Relaxed structures: Ag2F

In Ag2F, one F atom in 9 was replaced by B, N or O. All runs used one cell of 27 atoms, in which the atoms and the lattice relaxed.

B substituting for F in Ag2F (P-3m1), 1 in 9, relaxed in LDA (VASP):
{"group": "R-3m", "cell": {"a": 8.724, "c": 16.868}, "sites": [["Ag", "18h", 0.1061, 0.2122, 0.0968], ["Ag", "18h", 0.1092, 0.5546, 0.1043], ["Ag", "18h", 0.1107, 0.2215, 0.7699], ["B", "3a", 0, 0, 0], ["F", "6c", 0, 0, 0.3331], ["F", "18f", 0, 0.3423, 0]]}

N substituting for F in Ag2F (P-3m1), 1 in 9, relaxed in LDA (VASP):
{"group": "R-3m", "cell": {"a": 8.772, "c": 16.595}, "sites": [["Ag", "18h", 0.1064, 0.5532, 0.1047], ["Ag", "18h", 0.1074, 0.2148, 0.0947], ["Ag", "18h", 0.1095, 0.2191, 0.7707], ["F", "6c", 0, 0, 0.3356], ["F", "18f", 0, 0.3452, 0], ["N", "3a", 0, 0, 0]]}

O substituting for F in Ag2F (P-3m1), 1 in 9, relaxed in LDA (VASP):
{"group": "R-3m", "cell": {"a": 8.725, "c": 16.744}, "sites": [["Ag", "18h", 0.1076, 0.5538, 0.104], ["Ag", "18h", 0.1088, 0.2176, 0.0972], ["Ag", "18h", 0.1098, 0.2196, 0.7703], ["F", "6c", 0, 0, 0.3353], ["F", "18f", 0, 0.3406, 0], ["O", "3a", 0, 0, 0]]}

O substituting for F in Ag2F (P-3m1), 1 in 9, relaxed in r2SCAN (VASP):
{"group": "R-3m", "cell": {"a": 9.045, "c": 16.852}, "sites": [["Ag", "18h", 0.107, 0.5535, 0.104], ["Ag", "18h", 0.1081, 0.2162, 0.0969], ["Ag", "18h", 0.11, 0.22, 0.7697], ["F", "6c", 0, 0, 0.3354], ["F", "18f", 0, 0.3408, 0], ["O", "3a", 0, 0, 0]]}
